Relaxed structures: Sb2Se2Te

In Sb2Se2Te, a fraction x of the Te atoms was replaced by S. Every composition used one cell of 10 atoms with 2 of these sites, and the atoms and the lattice relaxed.

Sb2Se2Te (C2/m), relaxed in r2SCAN+D3(BJ) (VASP):
{"group": "C2/m", "cell": {"a": 7.123, "b": 4.109, "c": 10.117, "beta": 103.59}, "sites": [["Sb", "4i", 0.0967, 0.5, 0.791], ["Se", "4i", 0.2129, 0, 0.6388], ["Te", "2a", 0, 0, 0]]}

Sb2Se2Te (C2/m), relaxed in rev-vdW-DF2 (VASP):
{"group": "C2/m", "cell": {"a": 7.189, "b": 4.146, "c": 9.961, "beta": 103.95}, "sites": [["Sb", "4i", 0.0953, 0.5, 0.7861], ["Se", "4i", 0.2096, 0, 0.6285], ["Te", "2a", 0, 0, 0]]}

Sb2Se2Te (C2/m), relaxed in BEEF-vdW (VASP):
{"group": "C2/m", "cell": {"a": 7.256, "b": 4.187, "c": 10.703, "beta": 103.08}, "sites": [["Sb", "4i", 0.099, 0.5, 0.7987], ["Se", "4i", 0.2179, 0, 0.6539], ["Te", "2a", 0, 0, 0]]}

Sb2Se2Te (C2/m), relaxed in LDA (SIESTA):
{"group": "C2/m", "cell": {"a": 7.117, "b": 4.1, "c": 9.657, "beta": 104.25}, "sites": [["Sb", "4i", 0.0944, 0.5, 0.7827], ["Se", "4i", 0.2068, 0, 0.6194], ["Te", "2a", 0, 0, 0]]}

Sb4Se4TeS (C2/m), relaxed in rev-vdW-DF2 (VASP):
{"group": "C2/m", "cell": {"a": 19.319, "b": 4.078, "c": 7.039, "beta": 97.13}, "sites": [["S", "2a", 0, 0, 0], ["Sb", "4i", 0.096, 0.5, 0.184], ["Sb", "4i", 0.1049, 0, 0.7075], ["Se", "4i", 0.1769, 0, 0.3866], ["Se", "4i", 0.1873, 0.5, 0.8958], ["Te", "2d", 0, 0.5, 0.5]]}

Sb4Se4TeS (C2/m), relaxed in BEEF-vdW (VASP):
{"group": "C2/m", "cell": {"a": 20.775, "b": 4.116, "c": 7.116, "beta": 96.85}, "sites": [["S", "2a", 0, 0, 0], ["Sb", "4i", 0.0901, 0.5, 0.1825], ["Sb", "4i", 0.0995, 0, 0.7037], ["Se", "4i", 0.1652, 0, 0.3823], ["Se", "4i", 0.1749, 0.5, 0.893], ["Te", "2d", 0, 0.5, 0.5]]}

Sb4Se4TeS (C2/m), relaxed in LDA (SIESTA):
{"group": "C2/m", "cell": {"a": 18.693, "b": 4.035, "c": 6.965, "beta": 97.25}, "sites": [["S", "2a", 0, 0, 0], ["Sb", "4i", 0.0975, 0.5, 0.1846], ["Sb", "4i", 0.1062, 0, 0.7095], ["Se", "4i", 0.1812, 0, 0.3885], ["Se", "4i", 0.1917, 0.5, 0.8974], ["Te", "2d", 0, 0.5, 0.5]]}

Sb2Se2S (C2/m), relaxed in r2SCAN+D3(BJ) (VASP):
{"group": "C2/m", "cell": {"a": 6.889, "b": 3.975, "c": 9.774, "beta": 103.62}, "sites": [["S", "2a", 0, 0, 0], ["Sb", "4i", 0.1047, 0.5, 0.8156], ["Se", "4i", 0.2167, 0, 0.6508]]}

Sb2Se2S (C2/m), relaxed in rev-vdW-DF2 (VASP):
{"group": "C2/m", "cell": {"a": 6.946, "b": 4.008, "c": 9.645, "beta": 103.9}, "sites": [["S", "2a", 0, 0, 0], ["Sb", "4i", 0.1038, 0.5, 0.8123], ["Se", "4i", 0.2141, 0, 0.6425]]}

Sb2Se2S (C2/m), relaxed in LDA (SIESTA):
{"group": "C2/m", "cell": {"a": 6.877, "b": 3.969, "c": 9.342, "beta": 104.23}, "sites": [["S", "2a", 0, 0, 0], ["Sb", "4i", 0.103, 0.5, 0.8098], ["Se", "4i", 0.2112, 0, 0.6341]]}
